Relaxed structures: MnFe4Pt2Ni3

A uniaxial stress strained MnFe4Pt2Ni3 along [010]. Positive strain is tensile. Indices refer to the conventional cell of the ordered crystal (Pm). The atoms and the rest of the lattice relaxed, so that the only stress is the imposed one.

MnFe4Pt2Ni3 (Pm), -1% uniaxial strain along [010], spin-polarized, relaxed in PBE (VASP):
{"group": "Pm", "cell": {"a": 6.366, "b": 2.639, "c": 7.758, "beta": 105.12}, "sites": [["Fe", "1a", 0.1793, 0, 0.5875], ["Fe", "1a", 0.3975, 0, 0.1974], ["Fe", "1a", 0.8089, 0, 0.3975], ["Fe", "1a", 0.9992, 0, 0.0093], ["Mn", "1a", 0.6157, 0, 0.8089], ["Ni", "1b", 0.0945, 0.5, 0.2962], ["Ni", "1b", 0.707, 0.5, 0.1078], ["Ni", "1b", 0.9011, 0.5, 0.7002], ["Pt", "1b", 0.2982, 0.5, 0.8961], ["Pt", "1b", 0.4986, 0.5, 0.4992]]}

MnFe4Pt2Ni3 (Pm), -0.5% uniaxial strain along [010], spin-polarized, relaxed in PBE (VASP):
{"group": "Pm", "cell": {"a": 6.361, "b": 2.653, "c": 7.739, "beta": 104.98}, "sites": [["Fe", "1a", 0.1791, 0, 0.5873], ["Fe", "1a", 0.3973, 0, 0.1973], ["Fe", "1a", 0.809, 0, 0.3976], ["Fe", "1a", 0.9994, 0, 0.0094], ["Mn", "1a", 0.616, 0, 0.809], ["Ni", "1b", 0.0945, 0.5, 0.2961], ["Ni", "1b", 0.7069, 0.5, 0.108], ["Ni", "1b", 0.9012, 0.5, 0.7002], ["Pt", "1b", 0.2982, 0.5, 0.896], ["Pt", "1b", 0.4985, 0.5, 0.4992]]}

MnFe4Pt2Ni3 (Pm), +0.5% uniaxial strain along [010], spin-polarized, relaxed in PBE (VASP):
{"group": "Pm", "cell": {"a": 6.352, "b": 2.679, "c": 7.699, "beta": 104.68}, "sites": [["Fe", "1a", 0.1786, 0, 0.5869], ["Fe", "1a", 0.397, 0, 0.1971], ["Fe", "1a", 0.8092, 0, 0.3978], ["Fe", "1a", 0.9997, 0, 0.0096], ["Mn", "1a", 0.6163, 0, 0.8092], ["Ni", "1b", 0.0944, 0.5, 0.2961], ["Ni", "1b", 0.7069, 0.5, 0.1082], ["Ni", "1b", 0.9013, 0.5, 0.7002], ["Pt", "1b", 0.2982, 0.5, 0.8957], ["Pt", "1b", 0.4984, 0.5, 0.4992]]}

MnFe4Pt2Ni3 (Pm), +1% uniaxial strain along [010], spin-polarized, relaxed in PBE (VASP):
{"group": "Pm", "cell": {"a": 6.347, "b": 2.693, "c": 7.679, "beta": 104.53}, "sites": [["Fe", "1a", 0.1784, 0, 0.5868], ["Fe", "1a", 0.3968, 0, 0.197], ["Fe", "1a", 0.8092, 0, 0.3979], ["Fe", "1a", 0.9998, 0, 0.0097], ["Mn", "1a", 0.6165, 0, 0.8093], ["Ni", "1b", 0.0944, 0.5, 0.2961], ["Ni", "1b", 0.7069, 0.5, 0.1084], ["Ni", "1b", 0.9014, 0.5, 0.7002], ["Pt", "1b", 0.2982, 0.5, 0.8956], ["Pt", "1b", 0.4983, 0.5, 0.4992]]}

MnFe4Pt2Ni3 (Pm), +1% uniaxial strain along [010], other dimensions held, spin-polarized, relaxed in PBE (VASP):
{"group": "Pm", "cell": {"a": 6.356, "b": 2.693, "c": 7.719, "beta": 104.83}, "sites": [["Fe", "1a", 0.179, 0, 0.5872], ["Fe", "1a", 0.397, 0, 0.1971], ["Fe", "1a", 0.8091, 0, 0.3977], ["Fe", "1a", 0.9999, 0, 0.0098], ["Mn", "1a", 0.6158, 0, 0.8089], ["Ni", "1b", 0.0943, 0.5, 0.2963], ["Ni", "1b", 0.7071, 0.5, 0.1082], ["Ni", "1b", 0.9014, 0.5, 0.7], ["Pt", "1b", 0.2982, 0.5, 0.896], ["Pt", "1b", 0.4983, 0.5, 0.4989]]}
